Relaxed structures: Hf3PTe3

One point defect at a time was put into Hf3PTe3: Te vacancy (3-fold site); Hf vacancy (12-fold site); Te interstitial. The perfect cell has 28 atoms. Its lattice was held, and the atoms relaxed.

A neutral Te vacancy (3-fold site) in Hf3PTe3 (P21/m), 28-atom cell, relaxed in r2SCAN:
27
Lattice="0 7.819 0 -8.0248 0 0.0115 -0.0391 3.9095 11.1383" pbc="T T T"
Te -6.966 2.932 1.418
Te -3.015 2.932 1.402
Te -6.913 6.842 1.384
Hf -0.975 0.937 1.751
Hf -0.975 4.927 1.751
Te -4.935 4.914 4.091
Hf -2.545 6.842 4.135
Te -4.935 8.769 4.091
Hf -2.549 2.932 4.213
Hf -7.277 2.932 4.317
P -0.919 4.884 4.273
P -0.919 8.799 4.273
Hf -7.274 6.842 4.352
Hf -0.776 4.873 6.833
Hf -0.776 8.81 6.833
P -7.088 2.932 6.878
Hf -5.487 4.936 6.933
P -7.16 6.842 6.9
Hf -5.487 8.747 6.933
Te -3.101 2.932 7.026
Te -3.059 6.842 6.986
Hf -7.139 6.842 9.416
Hf -7.1 10.751 9.398
Te -5.065 4.899 9.753
Te -1.187 4.859 9.815
Te -5.065 8.784 9.753
Te -1.187 8.825 9.815

A neutral Te vacancy (3-fold site) in Hf3PTe3 (P21/m), 28-atom cell, relaxed in PBEsol:
27
Lattice="0 7.6432 0 -7.9439 0 -0.0104 -0.0086 3.8216 10.9284" pbc="T T T"
Te -6.793 2.866 1.332
Te -2.984 2.866 1.34
Te -6.748 6.688 1.312
Hf -0.902 0.936 1.686
Hf -0.902 4.796 1.686
Te -4.848 4.809 3.913
Te -4.848 8.566 3.913
Hf -2.541 2.866 4.14
Hf -2.549 6.688 4.132
Hf -7.166 2.866 4.203
P -0.904 4.773 4.19
Hf -7.183 6.688 4.223
P -0.904 8.602 4.19
P -6.997 2.866 6.731
Hf -0.775 4.744 6.728
Hf -0.775 8.632 6.728
Hf -5.394 4.822 6.754
P -7.084 6.688 6.751
Hf -5.394 8.553 6.754
Te -3.031 6.688 6.944
Te -3.094 2.866 6.956
Hf -7.038 10.509 9.232
Hf -7.077 6.688 9.251
Te -4.973 4.793 9.561
Te -4.973 8.582 9.561
Te -1.235 4.747 9.65
Te -1.235 8.629 9.65

A neutral Hf vacancy (12-fold site) in Hf3PTe3 (P21/m), 28-atom cell, relaxed in r2SCAN:
27
Lattice="0 7.819 0 -8.0248 0 0.0115 -0.0391 3.9095 11.1383" pbc="T T T"
Te -6.887 2.932 1.448
Te -3.028 2.932 1.392
Te -6.844 6.842 1.398
Te -3.022 6.842 1.362
Hf -0.941 0.989 1.605
Hf -0.941 4.875 1.605
Hf -2.559 2.932 4.182
Te -4.972 4.889 4.172
P -0.928 4.886 4.21
Hf -2.561 6.842 4.155
Te -4.972 8.794 4.172
P -0.928 8.797 4.21
Hf -7.281 2.932 4.326
Hf -7.291 6.842 4.277
Hf -0.83 4.881 6.834
Hf -0.83 8.803 6.834
P -7.173 6.842 6.937
P -7.141 2.932 6.958
Te -3.098 2.932 7.006
Hf -5.506 4.921 7.014
Te -3.088 6.842 6.988
Hf -5.506 8.762 7.014
Hf -7.09 10.751 9.562
Te -5.069 4.921 9.73
Te -5.069 8.762 9.73
Te -1.093 4.942 9.756
Te -1.093 8.741 9.756

A neutral Hf vacancy (12-fold site) in Hf3PTe3 (P21/m), 28-atom cell, relaxed in PBEsol:
27
Lattice="0 7.6432 0 -7.9439 0 -0.0104 -0.0086 3.8216 10.9284" pbc="T T T"
Te -6.77 2.866 1.343
Te -3.008 2.866 1.337
Te -6.715 6.688 1.339
Te -3.009 6.688 1.291
Hf -0.911 0.957 1.598
Hf -0.911 4.775 1.598
Te -4.897 4.777 3.973
Te -4.897 8.599 3.973
Hf -2.561 2.866 4.129
P -0.912 4.778 4.141
Hf -2.566 6.688 4.099
P -0.912 8.598 4.141
Hf -7.176 2.866 4.214
Hf -7.187 6.688 4.196
Hf -0.807 4.774 6.702
Hf -0.807 8.602 6.702
P -7.044 2.866 6.794
Hf -5.394 4.799 6.811
Hf -5.394 8.577 6.811
P -7.067 6.688 6.851
Te -3.056 6.688 6.926
Te -3.067 2.866 6.963
Hf -7.031 10.509 9.352
Te -4.996 4.837 9.561
Te -1.093 4.877 9.589
Te -4.996 8.538 9.561
Te -1.093 8.499 9.589

A neutral Te interstitial in Hf3PTe3 (P21/m), 28-atom cell, relaxed in r2SCAN:
29
Lattice="0 7.819 0 -8.0248 0 0.0115 -0.0391 3.9095 11.1383" pbc="T T T"
Te -2.591 7.159 0.26
Te -3.141 2.758 1.531
Te -7.076 3.029 1.519
Te -7.097 6.807 1.495
Hf -1.27 5.002 1.782
Hf -0.983 1.04 1.868
Te -4.05 5.898 2.048
Te -5.085 8.701 4.218
Hf -2.651 2.738 4.349
P -1.083 4.792 4.335
Hf -2.715 6.798 4.333
Hf -7.382 6.737 4.448
P -1.015 8.654 4.383
Hf -7.43 2.805 4.473
Te -5.13 4.608 4.475
Hf -0.748 4.861 6.897
P -7.118 6.8 6.944
Hf -0.807 8.714 6.929
P -7.16 2.867 7.003
Hf -5.492 8.748 7.046
Te -3.108 6.768 7.139
Te -3.08 2.883 7.184
Hf -5.52 4.849 7.208
Hf -6.945 6.904 9.431
Hf -7.068 10.725 9.503
Te -0.985 5.046 9.739
Te -1.06 8.679 9.805
Te -4.97 8.828 9.851
Te -5.073 4.889 9.963

A neutral Te interstitial in Hf3PTe3 (P21/m), 28-atom cell, relaxed in PBEsol:
29
Lattice="0 7.6432 0 -7.9439 0 -0.0104 -0.0086 3.8216 10.9284" pbc="T T T"
Te -2.591 6.998 0.2
Te -6.93 2.969 1.438
Te -6.976 6.648 1.416
Te -3.144 2.671 1.457
Hf -1.223 4.859 1.741
Hf -0.958 1.013 1.788
Te -4.036 5.67 1.944
Te -5.025 8.495 4.031
Hf -2.714 6.63 4.232
Hf -7.333 2.744 4.342
Hf -2.638 2.654 4.267
P -1.076 4.675 4.253
Hf -7.284 6.559 4.32
P -0.989 8.441 4.287
Te -5.029 4.491 4.397
Hf -0.742 4.755 6.768
P -7.009 6.655 6.799
Hf -0.791 8.523 6.807
P -7.075 2.807 6.852
Hf -5.374 8.58 6.866
Te -3.077 6.624 7.043
Te -3.038 2.836 7.113
Hf -5.423 4.723 7.112
Hf -6.842 6.784 9.273
Hf -6.986 10.514 9.343
Te -1.001 5.007 9.579
Te -1.085 8.492 9.644
Te -4.856 8.661 9.668
Te -4.967 4.807 9.841
